Relaxed structures from a DFT study of interstitial Mo in Nb2O5 (C2/c)

They can include metastable forms and reference structures, such as a clean host or a free molecule. Learned potentials proposed many of the starting structures, and made any amorphous part.

A periodic cell (MoNb20O50, charge +4), relaxed in r2SCAN:
71
Lattice="6.3972 -7.3394 0.0298 -7.8231 -2.4465 5.3619 -4.9713 -7.3394 -5.4214" pbc="T T T"
Nb -0.657 -13.357 -4.08
Nb -3.658 -11.056 -4.061
O -5.339 -6.886 -4.082
Nb -3.568 -6.168 -4.091
O -1.726 -15.01 -3.474
O -1.774 -10.236 -3.361
O 2.248 -11.945 -2.898
O -4.285 -9.52 -2.901
O -0.689 -7.619 -2.658
O -0.702 -12.533 -2.48
O -7.103 -10.083 -2.465
O -3.233 -11.886 -2.023
O 3.115 -9.35 -2.001
O -3.228 -6.999 -1.997
Nb -7.883 -8.345 -1.712
O 0.312 -5.477 -1.594
Nb -4.266 -13.43 -1.393
O -6.024 -12.653 -1.392
Nb 2.105 -10.919 -1.38
O 0.33 -10.232 -1.432
O -6.094 -7.805 -1.367
Nb -1.459 -10.965 -1.318
Nb -4.304 -8.568 -1.34
Nb -1.608 -6.119 -1.23
Nb 2.265 -6.035 -1.22
O -8.816 -11.818 -0.76
O -2.423 -14.295 -0.704
O -2.466 -9.415 -0.692
O 3.94 -6.945 -0.713
O -2.463 -4.517 -0.676
O -4.967 -5.146 -0.274
O -4.963 -14.966 -0.227
O -4.982 -10.049 -0.187
O 1.374 -7.618 -0.238
O 1.442 -2.711 -0.16
O -7.815 -14.303 0.192
O -1.362 -11.902 0.238
O -7.758 -9.338 0.226
O -1.435 -2.098 0.232
O -1.391 -7.059 0.274
O -10.309 -10.149 0.621
O -3.964 -12.584 0.665
O -3.93 -7.662 0.665
O 2.41 -5.253 0.691
O -3.965 -2.791 0.656
Nb -8.666 -11.291 1.215
O -6.793 -11.731 1.271
Nb -4.983 -11.092 1.333
O -0.419 -9.374 1.302
Nb 1.316 -8.609 1.284
O -6.631 -6.871 1.317
Nb -8.534 -6.044 1.288
Nb -4.833 -6.025 1.298
O -0.422 -4.463 1.262
Nb -2.161 -3.598 1.348
Nb -2.201 -8.631 1.367
Mo -7.572 -8.507 1.782
O -9.469 -7.797 1.925
O -3.234 -10.141 2.025
O -3.132 -5.226 2.012
O -5.815 -9.317 2.384
O 0.724 -7.083 2.493
O -5.701 -4.599 2.471
O -2.147 -7.622 2.907
O -8.572 -5.226 2.925
O -4.653 -2.074 3.349
O -4.665 -6.939 3.408
Nb -2.837 -10.994 4.025
O -1.089 -10.219 4.013
Nb -2.798 -6.067 3.986
Nb -5.705 -3.606 4.001

A periodic cell (MoNb20O50, charge +4, atomic moments summing to 1.8 μB), relaxed in r2SCAN:
71
Lattice="6.3972 -7.3394 0.0298 -7.8231 -2.4465 5.3619 -4.9713 -7.3394 -5.4214" pbc="T T T"
Nb -3.654 -11.041 -4.052
O -5.308 -6.869 -4.08
Nb -3.539 -6.146 -4.113
Nb -0.668 -13.437 -4.028
O -1.738 -15.026 -3.412
O -1.768 -10.202 -3.371
O 2.27 -11.938 -2.901
O -4.29 -9.51 -2.905
O -0.653 -7.619 -2.652
O -0.69 -12.506 -2.482
O -7.108 -10.088 -2.481
O -3.228 -11.866 -2.026
O 3.132 -9.362 -2.002
O -3.213 -6.987 -2.031
Nb -7.881 -8.43 -1.564
O 0.318 -5.444 -1.514
Nb -4.261 -13.425 -1.431
O -6.032 -12.661 -1.389
Nb -1.442 -10.937 -1.351
Nb 2.116 -10.917 -1.381
O 0.339 -10.218 -1.42
Nb -4.308 -8.537 -1.355
O -6.085 -7.785 -1.384
Nb -1.613 -6.105 -1.249
Nb 2.238 -5.994 -1.174
O -8.825 -11.839 -0.773
O -2.437 -14.278 -0.727
O -2.465 -9.409 -0.704
O 3.941 -6.948 -0.674
O -2.465 -4.51 -0.681
O -4.957 -14.952 -0.251
O -4.97 -5.155 -0.272
O -4.99 -10.049 -0.212
O 1.388 -7.631 -0.24
O 1.441 -2.718 -0.165
O -7.837 -14.353 0.18
O -1.346 -11.884 0.229
O -7.766 -9.373 0.219
O -1.43 -2.117 0.227
O -1.417 -7.051 0.252
O -10.318 -10.147 0.609
O -3.971 -12.571 0.662
O -3.955 -7.675 0.657
O 2.422 -5.256 0.714
O -3.958 -2.802 0.65
Nb -8.655 -11.27 1.159
O -6.798 -11.758 1.276
Nb -5.016 -11.037 1.329
O -0.397 -9.354 1.313
Nb 1.362 -8.602 1.295
O -6.73 -6.885 1.313
Nb -4.86 -6.044 1.294
Nb -8.622 -5.936 1.257
O -0.412 -4.465 1.277
Nb -2.165 -3.627 1.35
Nb -2.182 -8.647 1.352
Mo -7.478 -8.552 1.904
O -9.41 -7.742 1.884
O -3.214 -10.149 2.004
O -3.162 -5.244 1.992
O -5.741 -9.414 2.418
O 0.704 -7.062 2.459
O -5.738 -4.628 2.462
O -2.152 -7.631 2.892
O -8.572 -5.188 2.9
O -4.671 -2.091 3.347
O -4.681 -6.957 3.386
O -1.1 -10.222 4.013
Nb -2.791 -6.111 4.002
Nb -5.729 -3.615 3.983
Nb -2.871 -10.962 4.055

A periodic cell (MoNb20O50, charge +2), relaxed in r2SCAN:
71
Lattice="6.3972 -7.3394 0.0298 -7.8231 -2.4465 5.3619 -4.9713 -7.3394 -5.4214" pbc="T T T"
Nb -3.617 -11.081 -4.081
O -5.338 -6.884 -4.086
Nb -3.572 -6.158 -4.112
Nb -0.723 -13.482 -4.04
O -1.751 -15.039 -3.392
O -1.762 -10.186 -3.391
O 2.206 -11.93 -2.913
O -4.279 -9.522 -2.931
O -0.635 -7.642 -2.595
O -0.704 -12.509 -2.511
O -7.113 -10.077 -2.493
O -3.231 -11.867 -2.043
O 3.132 -9.364 -2.017
O -3.27 -6.997 -2.033
Nb -4.258 -13.412 -1.389
O -6.03 -12.671 -1.394
Nb 2.1 -10.904 -1.396
O 0.329 -10.204 -1.422
Nb -4.32 -8.567 -1.376
Nb -7.881 -8.497 -1.444
O -6.086 -7.8 -1.402
O 0.266 -5.342 -1.362
Nb -1.449 -10.972 -1.339
Nb -1.647 -6.076 -1.301
Nb 2.176 -5.997 -1.302
O -8.811 -11.826 -0.757
O -2.431 -14.293 -0.719
O -2.465 -9.42 -0.713
O 3.948 -6.952 -0.701
O -2.493 -4.478 -0.685
O -4.973 -14.967 -0.255
O -4.989 -10.085 -0.252
O -4.976 -5.146 -0.291
O 1.4 -7.601 -0.233
O 1.449 -2.725 -0.185
O -7.82 -14.375 0.165
O -1.357 -11.912 0.209
O -1.433 -7.068 0.194
O -1.433 -2.107 0.203
O -7.771 -9.336 0.299
O -10.328 -10.15 0.626
O -3.951 -7.674 0.638
O -3.955 -12.593 0.659
O 2.446 -5.253 0.71
O -3.966 -2.783 0.652
O -6.786 -11.774 1.244
Nb -8.629 -11.221 1.21
Nb -4.994 -11.07 1.299
O -0.371 -9.33 1.329
Nb -2.158 -8.633 1.327
Nb 1.395 -8.564 1.306
O -6.637 -6.889 1.307
Nb -8.549 -6.057 1.306
Nb -4.824 -6.04 1.272
O -0.405 -4.45 1.293
Nb -2.152 -3.61 1.327
O -9.529 -7.77 1.94
O -3.187 -10.153 1.978
O -3.134 -5.227 1.976
Mo -7.508 -8.437 2.083
O -5.711 -9.44 2.355
O -5.706 -4.605 2.45
O 0.707 -7.056 2.495
O -2.154 -7.616 2.862
O -8.554 -5.186 2.897
O -4.666 -6.925 3.383
O -4.661 -2.091 3.375
Nb -2.869 -10.936 4.025
O -1.082 -10.219 4.017
Nb -2.814 -6.11 4.021
Nb -5.717 -3.631 3.989

A periodic cell (MoNb20O50, charge +2, atomic moments summing to 1.9 μB), relaxed in r2SCAN:
71
Lattice="6.3972 -7.3394 0.0298 -7.8231 -2.4465 5.3619 -4.9713 -7.3394 -5.4214" pbc="T T T"
Nb -3.616 -11.043 -4.078
O -5.323 -6.854 -4.092
Nb -3.555 -6.137 -4.1
Nb -0.718 -13.467 -4.039
O -1.754 -15.019 -3.407
O -1.758 -10.16 -3.395
O 2.24 -11.915 -2.902
O -4.27 -9.493 -2.918
O -0.703 -12.488 -2.509
O -7.117 -10.059 -2.502
O -0.709 -7.655 -2.524
O -3.234 -11.849 -2.032
O 3.138 -9.364 -2.011
O -3.261 -6.956 -2.027
Nb -4.264 -13.403 -1.413
O -6.04 -12.665 -1.389
Nb -1.445 -10.931 -1.367
Nb 2.112 -10.904 -1.376
O 0.335 -10.195 -1.411
Nb -7.872 -8.481 -1.449
Nb -4.305 -8.524 -1.371
O -6.078 -7.776 -1.412
Nb -1.605 -6.073 -1.256
Nb 2.147 -5.971 -1.263
O 0.249 -5.303 -1.333
O -2.436 -14.275 -0.734
O -8.838 -11.829 -0.745
O -2.46 -9.396 -0.71
O 3.944 -6.939 -0.678
O -2.495 -4.477 -0.675
O -4.992 -5.131 -0.266
O -4.956 -14.94 -0.241
O -4.983 -10.065 -0.248
O 1.391 -7.601 -0.235
O 1.43 -2.694 -0.181
O -7.833 -14.36 0.163
O -1.365 -11.877 0.206
O -7.748 -9.377 0.243
O -1.44 -2.111 0.206
O -1.436 -7.041 0.254
O -10.32 -10.121 0.627
O -3.954 -12.585 0.655
O -3.965 -7.672 0.653
O 2.441 -5.228 0.722
O -3.967 -2.776 0.653
Nb -8.61 -11.174 1.208
O -6.785 -11.773 1.272
Nb -4.996 -11.046 1.299
O -0.375 -9.323 1.338
Nb -2.165 -8.624 1.347
Nb 1.394 -8.563 1.308
O -6.709 -6.858 1.307
Nb -4.883 -6.054 1.289
Nb -8.581 -5.982 1.27
O -0.403 -4.43 1.315
Nb -2.163 -3.626 1.338
O -9.437 -7.749 1.919
O -3.199 -10.145 1.983
O -3.164 -5.221 1.982
Mo -7.459 -8.539 2.1
O -5.71 -9.471 2.382
O 0.694 -7.04 2.475
O -5.714 -4.585 2.46
O -2.162 -7.615 2.882
O -8.562 -5.154 2.872
O -4.677 -6.93 3.372
O -4.665 -2.067 3.369
Nb -2.888 -10.916 4.049
O -1.095 -10.207 4.024
Nb -2.832 -6.092 4.02
Nb -5.723 -3.603 3.992

A periodic cell (MoNb20O50), relaxed in r2SCAN:
71
Lattice="6.3972 -7.3394 0.0298 -7.8231 -2.4465 5.3619 -4.9713 -7.3394 -5.4214" pbc="T T T"
Nb -3.536 -11.041 -4.083
O -5.342 -6.914 -4.074
Nb -0.74 -13.512 -4.022
Nb -3.597 -6.13 -4.009
O -1.745 -15.058 -3.397
O -1.76 -10.144 -3.382
O 2.081 -11.904 -2.872
O -4.271 -9.515 -2.92
O -7.091 -10.075 -2.56
O -0.704 -12.536 -2.472
O -0.714 -7.588 -2.492
O -3.209 -11.852 -2.043
O 3.159 -9.398 -1.968
O -3.246 -6.991 -2.023
Nb -4.132 -13.467 -1.418
O -5.97 -12.607 -1.392
Nb -7.789 -8.563 -1.398
Nb -4.247 -8.561 -1.363
O -6.023 -7.809 -1.369
Nb -1.448 -10.986 -1.343
O 0.344 -10.22 -1.342
Nb -1.439 -6.078 -1.33
Nb 2.136 -6.062 -1.35
O 0.341 -5.34 -1.323
Nb 2.123 -10.878 -1.245
O -8.848 -11.867 -0.768
O -2.401 -14.325 -0.734
O -2.438 -9.423 -0.698
O 3.961 -6.954 -0.665
O -2.463 -4.523 -0.713
O -4.993 -15.065 -0.374
O -4.953 -10.118 -0.23
O 1.441 -7.641 -0.201
O -4.982 -5.185 -0.23
O 1.431 -2.736 -0.204
O -1.485 -11.959 0.206
O -7.819 -9.493 0.163
O -1.44 -7.057 0.204
O -1.432 -2.167 0.18
O -7.79 -14.358 0.289
Mo -5.94 -13.436 0.573
O -10.378 -10.163 0.601
O -3.956 -12.732 0.708
O -3.941 -7.719 0.685
O 2.463 -5.258 0.713
O -3.959 -2.829 0.67
O -6.917 -11.804 1.286
Nb -8.684 -10.972 1.317
O -0.369 -9.353 1.332
O -6.73 -6.917 1.325
Nb -4.955 -6.161 1.313
O -0.35 -4.454 1.342
Nb -2.116 -3.726 1.323
Nb -5.005 -11.041 1.355
Nb -2.152 -8.615 1.369
Nb 1.397 -8.584 1.355
Nb -8.502 -6.185 1.356
O -3.16 -10.155 2.006
O -9.582 -7.704 1.957
O -3.156 -5.259 1.976
O 0.685 -7.051 2.419
O -5.746 -9.51 2.494
O -5.684 -4.622 2.459
O -2.112 -7.618 2.907
O -8.526 -5.182 2.873
O -4.655 -6.988 3.377
O -4.65 -2.088 3.351
Nb -2.845 -10.943 4.045
O -1.066 -10.242 4.022
Nb -2.83 -6.041 4
Nb -5.675 -3.626 3.994

A periodic cell (MoNb20O50, charge +6), relaxed in r2SCAN:
71
Lattice="6.3972 -7.3394 0.0298 -7.8231 -2.4465 5.3619 -4.9713 -7.3394 -5.4214" pbc="T T T"
Nb -0.57 -13.373 -4.057
O -5.254 -6.879 -4.073
Nb -3.488 -6.156 -4.1
Nb -3.716 -10.972 -3.992
O -1.704 -15.009 -3.494
O -1.761 -10.24 -3.339
O 2.346 -11.952 -2.899
O -4.301 -9.481 -2.872
O -0.629 -7.585 -2.712
O -0.676 -12.544 -2.46
O -7.117 -10.106 -2.466
O -3.233 -11.885 -2.007
O 3.103 -9.349 -1.999
O -3.154 -6.995 -2.02
Nb -7.894 -8.353 -1.742
O 0.365 -5.509 -1.557
Nb -4.251 -13.467 -1.466
O -6.028 -12.69 -1.404
Nb 2.129 -10.943 -1.368
O 0.345 -10.264 -1.425
O -6.092 -7.812 -1.357
Nb -1.436 -10.967 -1.337
Nb -4.296 -8.493 -1.308
Nb -1.564 -6.088 -1.222
Nb 2.228 -5.927 -0.998
O -8.821 -11.861 -0.817
O -2.432 -14.308 -0.742
O -2.462 -9.441 -0.692
O 3.935 -6.92 -0.664
O -2.451 -4.516 -0.67
O 1.395 -7.67 -0.299
O -4.926 -14.978 -0.246
O -4.969 -10.06 -0.182
O -4.967 -5.186 -0.246
O 1.451 -2.692 -0.127
O -7.848 -14.293 0.197
O -7.697 -9.395 0.192
O -1.445 -2.116 0.248
O -1.296 -11.932 0.252
O -1.41 -7.071 0.263
O -3.984 -12.633 0.648
O -10.251 -10.154 0.596
O -3.965 -2.825 0.645
O -3.962 -7.694 0.668
O 2.396 -5.23 0.769
Nb -8.679 -11.389 1.071
Nb 1.321 -8.637 1.245
O -6.807 -11.715 1.312
Nb -4.97 -11.102 1.315
O -0.417 -9.407 1.283
Nb -2.19 -8.673 1.334
O -6.825 -6.99 1.339
Nb -4.903 -6.066 1.326
Nb -8.626 -5.911 1.265
O -0.426 -4.482 1.273
Nb -2.177 -3.635 1.359
Mo -7.406 -8.735 1.801
O -9.26 -7.774 1.879
O -3.254 -10.155 2.009
O -3.194 -5.273 1.991
O -5.801 -9.341 2.373
O 0.723 -7.09 2.416
O -5.782 -4.664 2.473
O -2.132 -7.676 2.903
O -8.611 -5.186 2.912
O -4.668 -2.092 3.313
O -4.698 -7.003 3.369
Nb -2.764 -6.146 3.927
O -1.116 -10.234 4.01
Nb -5.747 -3.605 3.97
Nb -2.895 -10.963 4.077

A periodic cell (MoNb20O50, charge +1, atomic moments summing to 0.9 μB), relaxed in r2SCAN:
71
Lattice="6.3972 -7.3394 0.0298 -7.8231 -2.4465 5.3619 -4.9713 -7.3394 -5.4214" pbc="T T T"
Nb -0.726 -13.486 -4.059
Nb -3.597 -11.058 -4.085
O -5.346 -6.893 -4.092
Nb -3.578 -6.159 -4.106
O -1.754 -15.036 -3.406
O -1.752 -10.186 -3.409
O 2.194 -11.927 -2.919
O -4.263 -9.508 -2.927
O -0.706 -12.513 -2.525
O -7.117 -10.065 -2.517
O -0.734 -7.688 -2.506
O -3.231 -11.868 -2.04
O 3.135 -9.368 -2.019
O -3.294 -6.97 -2.017
Nb -7.861 -8.492 -1.451
Nb -4.263 -13.407 -1.384
O -6.036 -12.672 -1.392
Nb -1.442 -10.973 -1.352
Nb 2.115 -10.917 -1.391
O 0.337 -10.211 -1.417
Nb -4.294 -8.547 -1.373
O -6.076 -7.795 -1.403
Nb -1.584 -6.083 -1.309
Nb 2.148 -5.992 -1.304
O 0.285 -5.289 -1.312
O -2.434 -14.296 -0.726
O -8.836 -11.844 -0.748
O -2.46 -9.422 -0.715
O 3.945 -6.958 -0.705
O -2.491 -4.481 -0.694
O -4.975 -14.966 -0.252
O -4.986 -10.08 -0.251
O -4.985 -5.136 -0.284
O 1.398 -7.605 -0.236
O 1.432 -2.713 -0.19
O -7.822 -14.38 0.154
O -1.351 -11.922 0.193
O -7.794 -9.384 0.249
O -1.41 -7.072 0.215
O -1.433 -2.115 0.192
O -10.335 -10.144 0.632
O -3.94 -7.679 0.641
O -3.955 -12.597 0.655
O 2.444 -5.249 0.704
O -3.965 -2.779 0.653
Nb -8.6 -11.169 1.238
O -6.778 -11.77 1.26
Nb -4.977 -11.061 1.3
O -0.365 -9.34 1.336
Nb -2.15 -8.611 1.327
Nb 1.393 -8.567 1.309
O -6.619 -6.892 1.302
Nb -8.532 -6.084 1.295
Nb -4.856 -6.055 1.274
O -0.393 -4.433 1.317
Nb -2.153 -3.633 1.315
O -9.542 -7.79 1.927
O -3.189 -10.144 1.977
O -3.131 -5.229 1.981
Mo -7.548 -8.475 2.082
O -5.743 -9.452 2.358
O 0.707 -7.053 2.496
O -5.684 -4.588 2.454
O -2.148 -7.616 2.87
O -8.555 -5.185 2.879
O -4.659 -6.935 3.37
O -4.663 -2.078 3.369
Nb -2.865 -10.941 4.017
O -1.08 -10.221 4.022
Nb -2.834 -6.094 4.021
Nb -5.703 -3.619 3.995

A periodic cell (MoNb20O50, charge +3, atomic moments summing to 0.9 μB), relaxed in r2SCAN:
71
Lattice="6.3972 -7.3394 0.0298 -7.8231 -2.4465 5.3619 -4.9713 -7.3394 -5.4214" pbc="T T T"
Nb -3.626 -11.068 -4.075
O -5.339 -6.884 -4.075
Nb -3.566 -6.153 -4.11
Nb -0.695 -13.445 -4.037
O -1.746 -15.028 -3.406
O -1.771 -10.2 -3.381
O 2.222 -11.935 -2.903
O -4.283 -9.522 -2.912
O -0.677 -7.607 -2.635
O -0.697 -12.513 -2.492
O -7.102 -10.078 -2.485
O -3.228 -11.872 -2.031
O 3.125 -9.357 -2.01
O -3.246 -6.993 -2.012
Nb -7.872 -8.442 -1.547
O 0.296 -5.437 -1.521
Nb -4.262 -13.418 -1.397
O -6.027 -12.659 -1.383
Nb 2.097 -10.908 -1.389
O 0.33 -10.205 -1.43
Nb -4.31 -8.571 -1.357
O -6.085 -7.789 -1.381
Nb -1.455 -10.958 -1.333
Nb -1.638 -6.113 -1.252
Nb 2.254 -6.04 -1.259
O -8.82 -11.829 -0.757
O -2.434 -14.285 -0.713
O -2.465 -9.405 -0.701
O 3.94 -6.96 -0.708
O -2.47 -4.504 -0.68
O -4.976 -14.965 -0.252
O -4.964 -5.139 -0.282
O -4.993 -10.059 -0.217
O 1.386 -7.608 -0.228
O 1.437 -2.725 -0.177
O -7.823 -14.358 0.182
O -1.361 -11.894 0.219
O -7.802 -9.352 0.239
O -1.425 -2.104 0.221
O -1.408 -7.051 0.253
O -10.338 -10.154 0.617
O -3.967 -12.583 0.662
O -3.935 -7.666 0.656
O 2.429 -5.258 0.696
O -3.957 -2.786 0.651
Nb -8.649 -11.238 1.21
O -6.794 -11.749 1.264
Nb -4.992 -11.082 1.316
O -0.392 -9.347 1.316
Nb 1.364 -8.588 1.304
O -6.62 -6.861 1.307
Nb -8.544 -6.051 1.28
Nb -4.81 -6.022 1.287
O -0.406 -4.457 1.275
Nb -2.149 -3.611 1.336
Nb -2.179 -8.638 1.357
Mo -7.547 -8.438 1.896
O -9.516 -7.783 1.916
O -3.211 -10.15 2
O -3.124 -5.225 2.003
O -5.75 -9.383 2.38
O 0.708 -7.062 2.488
O -5.704 -4.61 2.464
O -2.155 -7.621 2.891
O -8.564 -5.215 2.91
O -4.664 -6.939 3.4
O -4.667 -2.088 3.353
Nb -2.844 -10.991 4.018
O -1.09 -10.219 4.006
Nb -2.803 -6.094 4.026
Nb -5.712 -3.616 3.994

A periodic cell (MoNb20O50, charge +3, atomic moments summing to 2.8 μB), relaxed in r2SCAN:
71
Lattice="6.3972 -7.3394 0.0298 -7.8231 -2.4465 5.3619 -4.9713 -7.3394 -5.4214" pbc="T T T"
Nb -3.626 -11.03 -4.066
O -5.314 -6.872 -4.086
Nb -3.548 -6.142 -4.108
Nb -0.686 -13.458 -4.033
O -1.745 -15.028 -3.42
O -1.762 -10.188 -3.395
O 2.26 -11.932 -2.902
O -4.279 -9.502 -2.906
O -0.718 -7.657 -2.559
O -0.694 -12.506 -2.495
O -7.103 -10.069 -2.506
O -3.229 -11.862 -2.03
O 3.137 -9.369 -2.007
O -3.234 -6.969 -2.016
Nb -7.862 -8.443 -1.522
O 0.314 -5.418 -1.463
Nb -4.266 -13.416 -1.428
O -6.039 -12.663 -1.391
Nb -1.443 -10.925 -1.377
Nb 2.12 -10.92 -1.375
O 0.344 -10.213 -1.421
Nb -4.298 -8.536 -1.354
O -6.073 -7.775 -1.395
Nb -1.599 -6.115 -1.24
Nb 2.217 -5.999 -1.198
O -8.854 -11.862 -0.76
O -2.438 -14.275 -0.738
O -2.457 -9.398 -0.708
O 3.939 -6.955 -0.681
O -2.462 -4.509 -0.686
O -4.972 -5.144 -0.27
O -4.957 -14.948 -0.248
O -4.986 -10.048 -0.21
O 1.394 -7.63 -0.231
O 1.421 -2.715 -0.181
O -7.837 -14.369 0.169
O -1.362 -11.872 0.206
O -7.805 -9.431 0.165
O -1.432 -2.131 0.21
O -1.417 -7.039 0.28
O -10.333 -10.141 0.621
O -3.956 -2.801 0.649
O -3.961 -12.579 0.652
O -3.949 -7.676 0.66
O 2.428 -5.252 0.707
Nb -8.621 -11.195 1.19
Nb -8.575 -5.97 1.241
O -6.785 -11.763 1.277
Nb -4.995 -11.058 1.323
O -0.389 -9.348 1.325
Nb 1.377 -8.601 1.306
O -6.707 -6.871 1.272
Nb -4.885 -6.061 1.29
O -0.396 -4.452 1.294
Nb -2.161 -3.65 1.347
Nb -2.175 -8.638 1.364
Mo -7.502 -8.575 1.942
O -9.415 -7.758 1.89
O -3.214 -10.147 2.002
O -3.16 -5.242 1.993
O -5.754 -9.437 2.42
O 0.7 -7.057 2.464
O -5.72 -4.609 2.458
O -2.157 -7.633 2.898
O -8.568 -5.178 2.869
O -4.669 -2.083 3.347
O -4.679 -6.962 3.375
Nb -2.864 -10.963 4.049
O -1.093 -10.224 4.019
Nb -2.816 -6.096 4.016
Nb -5.712 -3.611 3.985

A periodic cell (MoNb20O50, charge +5, atomic moments summing to 0.9 μB), relaxed in r2SCAN:
71
Lattice="6.3972 -7.3394 0.0298 -7.8231 -2.4465 5.3619 -4.9713 -7.3394 -5.4214" pbc="T T T"
Nb -0.621 -13.357 -4.065
O -5.299 -6.871 -4.083
Nb -3.528 -6.161 -4.093
Nb -3.694 -11.016 -4.026
O -1.721 -14.999 -3.49
O -1.776 -10.245 -3.345
O 2.311 -11.946 -2.897
O -4.297 -9.502 -2.885
O -0.655 -7.634 -2.676
O -0.689 -12.53 -2.466
O -7.116 -10.086 -2.47
O -3.232 -11.881 -2.007
O 3.12 -9.352 -1.992
O -3.19 -6.992 -2.018
Nb -7.894 -8.337 -1.73
O 0.338 -5.485 -1.578
Nb -4.264 -13.441 -1.428
O -6.029 -12.662 -1.396
Nb 2.125 -10.928 -1.372
O 0.339 -10.247 -1.428
O -6.095 -7.801 -1.375
Nb -1.447 -10.946 -1.332
Nb -4.304 -8.523 -1.329
Nb -1.578 -6.104 -1.235
Nb 2.232 -5.968 -1.111
O -8.822 -11.83 -0.778
O -2.426 -14.288 -0.72
O -2.465 -9.422 -0.695
O 3.931 -6.926 -0.686
O -2.454 -4.517 -0.677
O 1.372 -7.639 -0.257
O -4.969 -5.162 -0.261
O -4.936 -14.957 -0.227
O -4.977 -10.038 -0.178
O 1.442 -2.701 -0.141
O -7.838 -14.294 0.191
O -7.742 -9.361 0.183
O -1.44 -2.106 0.241
O -1.325 -11.894 0.258
O -1.406 -7.059 0.264
O -10.284 -10.149 0.613
O -3.968 -2.805 0.649
O -3.968 -12.586 0.674
O -3.953 -7.671 0.666
O 2.398 -5.242 0.722
Nb -8.677 -11.333 1.167
O -6.797 -11.728 1.279
Nb -4.998 -11.055 1.348
O -0.427 -9.384 1.295
Nb 1.31 -8.624 1.268
O -6.744 -6.912 1.311
Nb -4.89 -6.048 1.308
Nb -8.605 -5.921 1.27
O -0.43 -4.473 1.27
Nb -2.203 -8.635 1.359
Nb -2.178 -3.619 1.356
Mo -7.48 -8.648 1.772
O -9.331 -7.77 1.892
O -3.241 -10.134 2.027
O -3.175 -5.243 2
O -5.809 -9.353 2.414
O 0.719 -7.081 2.46
O -5.747 -4.623 2.473
O -2.142 -7.633 2.907
O -8.586 -5.184 2.915
O -4.664 -2.075 3.33
O -4.687 -6.958 3.389
O -1.099 -10.219 4.026
Nb -2.789 -6.086 3.961
Nb -5.723 -3.603 3.989
Nb -2.87 -10.956 4.068

A periodic cell (MoNb20O50, charge +4), relaxed in r2SCAN:
71
Lattice="6.3972 -7.3394 0.0298 -7.8231 -2.4465 5.3619 -4.9713 -7.3394 -5.4214" pbc="T T T"
Nb -0.669 -13.484 -4.086
O -5.273 -6.869 -4.066
Nb -3.529 -11.124 -3.963
Nb -3.488 -6.251 -3.832
O -1.725 -15.031 -3.42
O -1.721 -10.124 -3.387
O 2.145 -11.913 -2.875
O -4.272 -9.478 -2.92
O -0.655 -12.512 -2.531
O -7.245 -10.053 -2.512
O -0.683 -7.565 -2.437
O -3.204 -11.824 -2.017
O 3.227 -9.366 -1.992
O -3.22 -6.945 -1.951
Nb -1.332 -11.027 -1.389
Nb 2.17 -10.936 -1.355
Nb -7.837 -8.536 -1.354
Nb -4.332 -8.528 -1.384
O -6.087 -7.759 -1.383
Nb 2.198 -5.999 -1.373
O -5.893 -12.759 -1.337
O 0.391 -10.18 -1.303
Nb -1.34 -5.995 -1.293
O 0.428 -5.258 -1.318
Mo -4.16 -13.311 -1.17
O -2.507 -14.276 -0.701
O -8.777 -11.802 -0.706
O -2.392 -9.396 -0.735
O 3.989 -6.943 -0.674
O -2.424 -4.467 -0.671
O 1.44 -7.594 -0.319
O -4.937 -10.039 -0.225
O -4.941 -5.134 -0.229
O 1.416 -2.775 -0.157
O -4.948 -14.896 -0.048
O -7.779 -14.38 0.112
O -1.38 -11.946 0.177
O -7.836 -9.463 0.196
O -1.371 -6.974 0.243
O -1.393 -2.115 0.216
O -3.884 -12.52 0.71
O -10.32 -10.15 0.706
O -3.918 -7.674 0.673
O 2.493 -5.245 0.708
O -3.925 -2.763 0.659
Nb -2.215 -8.662 1.061
Nb 1.577 -8.501 1.219
O -6.719 -11.742 1.33
O -6.709 -6.846 1.333
Nb -4.944 -6.094 1.305
Nb -2.128 -3.692 1.341
Nb -8.508 -11.013 1.414
Nb -4.967 -10.992 1.356
Nb -8.49 -6.122 1.371
O -0.354 -4.412 1.391
O -0.332 -9.125 1.528
O -3.093 -10.088 2
O -9.523 -7.649 2.023
O -3.098 -5.257 2.007
O -5.628 -9.425 2.449
O 0.829 -6.914 2.5
O -5.62 -4.583 2.493
O -2.018 -7.654 2.898
O -8.419 -5.099 2.884
O -4.549 -6.921 3.373
Nb -0.289 -8.22 3.53
O -4.888 -1.975 3.457
Nb -2.854 -5.998 4.04
Nb -2.854 -10.975 4.052
O -0.989 -10.113 4.124
Nb -5.659 -3.831 4.144
